Relaxed structures: Cu2In

Biaxial strain was applied to Cu2In in the (001) plane. Positive strain is tensile. The atoms and the rest of the lattice relaxed, so that the only stress is the imposed one.

Cu2In (Cmcm), relaxed in PBEsol+D3(BJ) (VASP):
{"group": "Cmcm", "cell": {"a": 8.551, "b": 4.581, "c": 4.284}, "sites": [["Cu", "8g", 0.1864, 0.1732, 0.75], ["In", "4c", 0, 0.2868, 0.25]]}

Cu2In (Cmcm), relaxed in r2SCAN+D3(BJ)-ATM (our DFT code):
{"group": "Cmcm", "cell": {"a": 8.743, "b": 4.699, "c": 4.304}, "sites": [["Cu", "8g", 0.1909, 0.1646, 0.75], ["In", "4c", 0, 0.2829, 0.25]]}

Cu2In (Cmcm), relaxed in LDA (SIESTA):
{"group": "Cmcm", "cell": {"a": 8.735, "b": 4.655, "c": 4.233}, "sites": [["Cu", "8g", 0.1935, 0.1595, 0.75], ["In", "4c", 0, 0.285, 0.25]]}

Cu2In (Cmcm), +0.5% biaxial strain in the (001) plane, relaxed in r2SCAN (our DFT code):
{"group": "Cmcm", "cell": {"a": 8.849, "b": 4.765, "c": 4.283}, "sites": [["Cu", "8g", 0.194, 0.1584, 0.75], ["In", "4c", 0, 0.2801, 0.25]]}

Cu2In (Cmcm), +0.5% biaxial strain in the (001) plane, relaxed in PBEsol (our DFT code):
{"group": "Cmcm", "cell": {"a": 8.79, "b": 4.74, "c": 4.26}, "sites": [["Cu", "8g", 0.1931, 0.1592, 0.75], ["In", "4c", 0, 0.2814, 0.25]]}

Cu2In (Cmcm), +0.5% biaxial strain in the (001) plane, relaxed in PBEsol+D3(BJ) (VASP):
{"group": "Cmcm", "cell": {"a": 8.593, "b": 4.604, "c": 4.263}, "sites": [["Cu", "8g", 0.1874, 0.1706, 0.75], ["In", "4c", 0, 0.2861, 0.25]]}

Cu2In (Cmcm), +0.5% biaxial strain in the (001) plane, relaxed in r2SCAN+D3(BJ)-ATM (our DFT code):
{"group": "Cmcm", "cell": {"a": 8.788, "b": 4.724, "c": 4.282}, "sites": [["Cu", "8g", 0.1921, 0.1618, 0.75], ["In", "4c", 0, 0.2817, 0.25]]}

Cu2In (Cmcm), +0.5% biaxial strain in the (001) plane, relaxed in HSE06 (our DFT code):
{"group": "Cmcm", "cell": {"a": 8.927, "b": 4.8, "c": 4.337}, "sites": [["Cu", "8g", 0.1913, 0.1626, 0.75], ["In", "4c", 0, 0.2814, 0.25]]}

Cu2In (Cmcm), +0.5% biaxial strain in the (001) plane, relaxed in LDA (SIESTA):
{"group": "Cmcm", "cell": {"a": 8.778, "b": 4.68, "c": 4.212}, "sites": [["Cu", "8g", 0.1946, 0.1575, 0.75], ["In", "4c", 0, 0.284, 0.25]]}

Cu2In (Cmcm), +1% biaxial strain in the (001) plane, relaxed in r2SCAN (our DFT code):
{"group": "Cmcm", "cell": {"a": 8.893, "b": 4.789, "c": 4.264}, "sites": [["Cu", "8g", 0.1952, 0.1559, 0.75], ["In", "4c", 0, 0.2788, 0.25]]}

Cu2In (Cmcm), +1% biaxial strain in the (001) plane, relaxed in PBEsol (our DFT code):
{"group": "Cmcm", "cell": {"a": 8.833, "b": 4.764, "c": 4.24}, "sites": [["Cu", "8g", 0.1942, 0.157, 0.75], ["In", "4c", 0, 0.2802, 0.25]]}

Cu2In (Cmcm), +1% biaxial strain in the (001) plane, relaxed in PBEsol+D3(BJ) (VASP):
{"group": "Cmcm", "cell": {"a": 8.636, "b": 4.627, "c": 4.242}, "sites": [["Cu", "8g", 0.1885, 0.168, 0.75], ["In", "4c", 0, 0.2852, 0.25]]}

Cu2In (Cmcm), +1% biaxial strain in the (001) plane, relaxed in r2SCAN+D3(BJ)-ATM (our DFT code):
{"group": "Cmcm", "cell": {"a": 8.831, "b": 4.748, "c": 4.262}, "sites": [["Cu", "8g", 0.1933, 0.1593, 0.75], ["In", "4c", 0, 0.2806, 0.25]]}

Cu2In (Cmcm), +1% biaxial strain in the (001) plane, relaxed in HSE06 (our DFT code):
{"group": "Cmcm", "cell": {"a": 8.972, "b": 4.824, "c": 4.317}, "sites": [["Cu", "8g", 0.1924, 0.1601, 0.75], ["In", "4c", 0, 0.2801, 0.25]]}

Cu2In (Cmcm), +1% biaxial strain in the (001) plane, relaxed in LDA (SIESTA):
{"group": "Cmcm", "cell": {"a": 8.822, "b": 4.703, "c": 4.194}, "sites": [["Cu", "8g", 0.1955, 0.1556, 0.75], ["In", "4c", 0, 0.2829, 0.25]]}

Cu2In (Cmcm), +1.5% biaxial strain in the (001) plane, relaxed in r2SCAN (our DFT code):
{"group": "Cmcm", "cell": {"a": 8.937, "b": 4.812, "c": 4.247}, "sites": [["Cu", "8g", 0.1964, 0.1537, 0.75], ["In", "4c", 0, 0.2775, 0.25]]}

Cu2In (Cmcm), +1.5% biaxial strain in the (001) plane, relaxed in PBEsol (our DFT code):
{"group": "Cmcm", "cell": {"a": 8.877, "b": 4.788, "c": 4.224}, "sites": [["Cu", "8g", 0.1953, 0.155, 0.75], ["In", "4c", 0, 0.2789, 0.25]]}

Cu2In (Cmcm), +1.5% biaxial strain in the (001) plane, relaxed in PBEsol+D3(BJ) (VASP):
{"group": "Cmcm", "cell": {"a": 8.679, "b": 4.65, "c": 4.221}, "sites": [["Cu", "8g", 0.1895, 0.1655, 0.75], ["In", "4c", 0, 0.2844, 0.25]]}

Cu2In (Cmcm), +1.5% biaxial strain in the (001) plane, relaxed in r2SCAN+D3(BJ)-ATM (our DFT code):
{"group": "Cmcm", "cell": {"a": 8.875, "b": 4.771, "c": 4.244}, "sites": [["Cu", "8g", 0.1944, 0.1571, 0.75], ["In", "4c", 0, 0.2795, 0.25]]}

Cu2In (Cmcm), +1.5% biaxial strain in the (001) plane, relaxed in HSE06 (our DFT code):
{"group": "Cmcm", "cell": {"a": 9.016, "b": 4.848, "c": 4.304}, "sites": [["Cu", "8g", 0.1932, 0.1583, 0.75], ["In", "4c", 0, 0.2791, 0.25]]}

Cu2In (Cmcm), +1.5% biaxial strain in the (001) plane, relaxed in HISS (our DFT code):
{"group": "Cmcm", "cell": {"a": 8.969, "b": 4.803, "c": 4.309}, "sites": [["Cu", "8g", 0.1911, 0.1623, 0.75], ["In", "4c", 0, 0.2802, 0.25]]}

Cu2In (Cmcm), +1.5% biaxial strain in the (001) plane, relaxed in LDA (SIESTA):
{"group": "Cmcm", "cell": {"a": 8.866, "b": 4.726, "c": 4.177}, "sites": [["Cu", "8g", 0.1966, 0.1534, 0.75], ["In", "4c", 0, 0.2819, 0.25]]}

Cu2In (Cmcm), +1.5% biaxial strain in the (001) plane, other dimensions held, relaxed in r2SCAN (our DFT code):
{"group": "Cmcm", "cell": {"a": 8.937, "b": 4.812, "c": 4.304}, "sites": [["Cu", "8g", 0.1966, 0.1542, 0.75], ["In", "4c", 0, 0.2776, 0.25]]}

Cu2In (Cmcm), +1.5% biaxial strain in the (001) plane, other dimensions held, relaxed in PBEsol (our DFT code):
{"group": "Cmcm", "cell": {"a": 8.877, "b": 4.788, "c": 4.281}, "sites": [["Cu", "8g", 0.1955, 0.1556, 0.75], ["In", "4c", 0, 0.2791, 0.25]]}

Cu2In (Cmcm), +1.5% biaxial strain in the (001) plane, other dimensions held, relaxed in PBEsol+D3(BJ) (VASP):
{"group": "Cmcm", "cell": {"a": 8.679, "b": 4.65, "c": 4.284}, "sites": [["Cu", "8g", 0.1892, 0.1673, 0.75], ["In", "4c", 0, 0.2847, 0.25]]}

Cu2In (Cmcm), +1.5% biaxial strain in the (001) plane, other dimensions held, relaxed in r2SCAN+D3(BJ)-ATM (our DFT code):
{"group": "Cmcm", "cell": {"a": 8.875, "b": 4.771, "c": 4.303}, "sites": [["Cu", "8g", 0.1944, 0.158, 0.75], ["In", "4c", 0, 0.2797, 0.25]]}

Cu2In (Cmcm), +1.5% biaxial strain in the (001) plane, other dimensions held, relaxed in HSE06 (our DFT code):
{"group": "Cmcm", "cell": {"a": 9.016, "b": 4.848, "c": 4.359}, "sites": [["Cu", "8g", 0.1934, 0.159, 0.75], ["In", "4c", 0, 0.2793, 0.25]]}

Cu2In (Cmcm), +1.5% biaxial strain in the (001) plane, other dimensions held, relaxed in LDA (SIESTA):
{"group": "Cmcm", "cell": {"a": 8.866, "b": 4.726, "c": 4.232}, "sites": [["Cu", "8g", 0.1968, 0.1539, 0.75], ["In", "4c", 0, 0.2822, 0.25]]}
